Relaxed structures: Pt2NCl

Biaxial strain was applied to Pt2NCl in the (001) plane. Positive strain is tensile. Indices refer to the conventional cell of the ordered crystal (P-4m2). The atoms and the rest of the lattice relaxed, so that the only stress is the imposed one.

Pt2NCl (P-4m2), -1.6% biaxial strain in the (001) plane, relaxed in PBEsol (VASP):
{"group": "P-4m2", "cell": {"a": 2.989, "c": 6.617}, "sites": [["Cl", "1d", 0, 0, 0.5], ["N", "1a", 0, 0, 0], ["Pt", "2g", 0, 0.5, 0.7994]]}

Pt2NCl (P-4m2), -0.8% biaxial strain in the (001) plane, relaxed in PBEsol (VASP):
{"group": "P-4m2", "cell": {"a": 3.013, "c": 6.563}, "sites": [["Cl", "1d", 0, 0, 0.5], ["N", "1a", 0, 0, 0], ["Pt", "2g", 0, 0.5, 0.7991]]}

Pt2NCl (P-4m2), +0.8% biaxial strain in the (001) plane, relaxed in PBEsol (VASP):
{"group": "P-4m2", "cell": {"a": 3.062, "c": 6.457}, "sites": [["Cl", "1d", 0, 0, 0.5], ["N", "1a", 0, 0, 0], ["Pt", "2g", 0, 0.5, 0.7984]]}

Pt2NCl (P-4m2), +1.6% biaxial strain in the (001) plane, relaxed in PBEsol (VASP):
{"group": "P-4m2", "cell": {"a": 3.086, "c": 6.402}, "sites": [["Cl", "1d", 0, 0, 0.5], ["N", "1a", 0, 0, 0], ["Pt", "2g", 0, 0.5, 0.798]]}

Pt2NCl (P-4m2), +1.6% biaxial strain in the (001) plane, other dimensions held, relaxed in PBEsol (VASP):
{"group": "P-4m2", "cell": {"a": 3.086, "c": 6.51}, "sites": [["Cl", "1d", 0, 0, 0.5], ["N", "1a", 0, 0, 0], ["Pt", "2g", 0, 0.5, 0.8001]]}
